Relaxed structures: TiNbAl6

One point defect at a time was put into TiNbAl6: Al vacancy (next to 8 Al, 3 Nb and 1 Ti); Al vacancy (next to 8 Al, 1 Nb and 3 Ti); H interstitial. The perfect cell has 24 atoms. Its lattice was held, and the atoms relaxed.

TiNbAl6 (C2/m), relaxed in r2SCAN+rVV10:
{"group": "C2/m", "cell": {"a": 9.39, "b": 3.819, "c": 7.644, "beta": 114.08}, "sites": [["Al", "4i", 0.0013, 0.5, 0.7531], ["Al", "4i", 0.249, 0.5, 0.1247], ["Al", "4i", 0.2495, 0, 0.3745], ["Nb", "2c", 0, 0, 0.5], ["Ti", "2a", 0, 0, 0]]}

A neutral Al vacancy (next to 8 Al, 3 Nb and 1 Ti) in TiNbAl6 (C2/m), 24-atom cell, relaxed in r2SCAN:
23
Lattice="4.7017 -5.7359 0.001 -4.7017 -5.7359 -0.001 3.1241 0 -6.988" pbc="T T T"
Ti -1.578 -5.736 -6.97
Al 0.364 -7.695 -6.104
Al 5.09 -5.736 -6.117
Al 0.364 -3.776 -6.104
Al 2.337 -9.55 -5.275
Al 2.337 -1.922 -5.275
Al 2.341 -5.736 -5.21
Al -0.388 -5.736 -4.361
Al 4.272 -7.552 -4.285
Al 4.272 -3.919 -4.285
Nb 1.53 -7.682 -3.501
Nb -3.076 -5.736 -3.521
Nb 1.53 -3.79 -3.501
Al -1.176 -7.66 -2.631
Al -1.176 -3.812 -2.631
Al 0.76 -9.597 -1.747
Al 0.857 -5.736 -1.743
Al 0.76 -1.875 -1.747
Al 2.764 -7.604 -0.932
Al -1.94 -5.736 -0.859
Al 2.764 -3.867 -0.932
Ti -0.003 -7.637 -0.007
Ti -0.003 -3.834 -0.007

A neutral Al vacancy (next to 8 Al, 3 Nb and 1 Ti) in TiNbAl6 (C2/m), 24-atom cell, relaxed in r2SCAN+rVV10:
23
Lattice="4.6951 -5.7279 0.0009 -4.6951 -5.7279 -0.0009 3.1198 0 -6.9788" pbc="T T T"
Ti -1.576 -5.728 -6.961
Al 0.364 -7.686 -6.096
Al 5.083 -5.728 -6.109
Al 0.364 -3.77 -6.096
Al 2.334 -9.537 -5.268
Al 2.334 -1.919 -5.268
Al 2.337 -5.728 -5.204
Al -0.388 -5.728 -4.357
Al 4.265 -7.54 -4.278
Al 4.265 -3.916 -4.278
Nb 1.528 -7.672 -3.497
Nb -3.073 -5.728 -3.515
Nb 1.528 -3.784 -3.497
Al -1.175 -7.648 -2.627
Al -1.175 -3.807 -2.627
Al 0.759 -9.584 -1.743
Al 0.857 -5.728 -1.741
Al 0.759 -1.871 -1.743
Al 2.761 -7.591 -0.934
Al -1.938 -5.728 -0.857
Al 2.761 -3.865 -0.934
Ti -0.003 -7.627 -0.008
Ti -0.003 -3.829 -0.008

A neutral Al vacancy (next to 8 Al, 1 Nb and 3 Ti) in TiNbAl6 (C2/m), 24-atom cell, relaxed in r2SCAN:
23
Lattice="4.7017 -5.7359 0.001 -4.7017 -5.7359 -0.001 3.1241 0 -6.988" pbc="T T T"
Ti 7.818 -5.736 -6.974
Al 0.407 -7.595 -6.151
Al 0.407 -3.877 -6.151
Al 5.051 -5.736 -6.093
Al 2.339 -9.548 -5.259
Al 2.305 -5.736 -5.298
Al 2.339 -1.923 -5.259
Al 4.296 -7.696 -4.355
Al -0.409 -5.736 -4.369
Al 4.296 -3.776 -4.355
Nb 6.244 -5.736 -3.554
Nb 1.556 -7.64 -3.484
Nb 1.556 -3.832 -3.484
Al -1.211 -7.568 -2.566
Al 3.523 -5.736 -2.644
Al -1.211 -3.904 -2.566
Al 0.828 -9.597 -1.729
Al 0.759 -5.736 -1.711
Al 0.828 -1.875 -1.729
Al 2.76 -7.662 -0.877
Al 2.76 -3.81 -0.877
Ti 0.021 -7.675 -0.001
Ti 0.021 -3.797 -0.001

A neutral Al vacancy (next to 8 Al, 1 Nb and 3 Ti) in TiNbAl6 (C2/m), 24-atom cell, relaxed in r2SCAN+rVV10:
23
Lattice="4.6951 -5.7279 0.0009 -4.6951 -5.7279 -0.0009 3.1198 0 -6.9788" pbc="T T T"
Ti 7.806 -5.728 -6.965
Al 0.408 -7.58 -6.146
Al 5.045 -5.728 -6.086
Al 0.408 -3.875 -6.146
Al 2.336 -9.535 -5.252
Al 2.305 -5.728 -5.291
Al 2.336 -1.92 -5.252
Al -0.408 -5.728 -4.363
Al 4.29 -7.687 -4.35
Al 4.29 -3.769 -4.35
Nb 1.554 -7.629 -3.48
Nb 6.235 -5.728 -3.548
Nb 1.554 -3.826 -3.48
Al -1.21 -7.555 -2.559
Al 3.518 -5.728 -2.642
Al -1.21 -3.9 -2.559
Al 0.824 -9.584 -1.727
Al 0.757 -5.728 -1.708
Al 0.824 -1.872 -1.727
Al 2.756 -7.651 -0.876
Al 2.756 -3.805 -0.876
Ti 0.021 -7.665 -0.001
Ti 0.021 -3.791 -0.001

A neutral H interstitial in TiNbAl6 (C2/m), 24-atom cell, relaxed in r2SCAN:
25
Lattice="4.7017 -5.7359 0.001 -4.7017 -5.7359 -0.001 3.1241 0 -6.988" pbc="T T T"
Ti 3.19 -7.648 -6.953
Ti -1.497 -5.729 -6.956
Ti 3.205 -3.831 -6.955
Al 5.149 -5.742 -6.076
Al 0.447 -3.817 -6.077
Al 0.401 -7.648 -6.042
Al 2.415 -9.562 -5.225
Al 2.415 -5.734 -5.225
Al 2.383 -1.912 -5.248
Al 4.367 -7.648 -4.331
Al -0.327 -5.712 -4.34
Al 4.375 -3.848 -4.339
Nb 1.624 -7.648 -3.464
Nb -3.06 -5.74 -3.452
Nb 1.642 -3.82 -3.451
Al -1.101 -7.648 -2.655
Al 3.596 -5.74 -2.588
Al -1.105 -3.82 -2.589
Al 0.841 -9.556 -1.7
Al 0.841 -5.74 -1.7
Al 0.797 -1.912 -1.71
Al 2.815 -7.648 -0.843
Al -1.896 -5.678 -0.838
Al 2.806 -3.882 -0.837
H -1.551 -7.648 -0.744

A neutral H interstitial in TiNbAl6 (C2/m), 24-atom cell, relaxed in PBEsol:
25
Lattice="4.6964 -5.7216 0.0034 -4.6964 -5.7216 -0.0034 3.1169 0 -6.9721" pbc="T T T"
Ti 3.184 -7.629 -6.937
Ti -1.499 -5.714 -6.943
Ti 3.197 -3.822 -6.939
Al 5.138 -5.729 -6.061
Al 0.442 -3.807 -6.064
Al 0.395 -7.629 -6.027
Al 2.409 -9.538 -5.214
Al 2.409 -5.72 -5.214
Al 2.377 -1.907 -5.237
Al 4.36 -7.629 -4.319
Al -0.33 -5.696 -4.332
Al 4.367 -3.84 -4.328
Nb 1.621 -7.629 -3.456
Nb -3.058 -5.725 -3.447
Nb 1.638 -3.811 -3.444
Al -1.101 -7.629 -2.654
Al 3.592 -5.727 -2.582
Al -1.104 -3.809 -2.585
Al 0.837 -9.531 -1.697
Al 0.837 -5.727 -1.697
Al 0.807 -1.907 -1.701
Al 2.813 -7.629 -0.841
Al -1.895 -5.66 -0.839
Al 2.801 -3.876 -0.835
H -1.551 -7.629 -0.736

A neutral H interstitial in TiNbAl6 (C2/m), 24-atom cell, relaxed in r2SCAN+rVV10:
25
Lattice="4.6951 -5.7279 0.0009 -4.6951 -5.7279 -0.0009 3.1198 0 -6.9788" pbc="T T T"
Ti 3.186 -7.637 -6.944
Ti -1.495 -5.721 -6.947
Ti 3.201 -3.825 -6.946
Al 5.142 -5.735 -6.068
Al 0.447 -3.812 -6.069
Al 0.401 -7.637 -6.034
Al 2.411 -9.548 -5.219
Al 2.411 -5.726 -5.219
Al 2.38 -1.909 -5.241
Al 4.361 -7.637 -4.326
Al -0.327 -5.704 -4.335
Al 4.369 -3.842 -4.334
Nb 1.622 -7.637 -3.459
Nb -3.056 -5.732 -3.447
Nb 1.639 -3.815 -3.446
Al -1.099 -7.637 -2.651
Al 3.592 -5.732 -2.585
Al -1.103 -3.815 -2.586
Al 0.84 -9.542 -1.697
Al 0.84 -5.732 -1.697
Al 0.797 -1.909 -1.708
Al 2.812 -7.637 -0.842
Al -1.893 -5.67 -0.837
Al 2.802 -3.877 -0.836
H -1.551 -7.637 -0.741
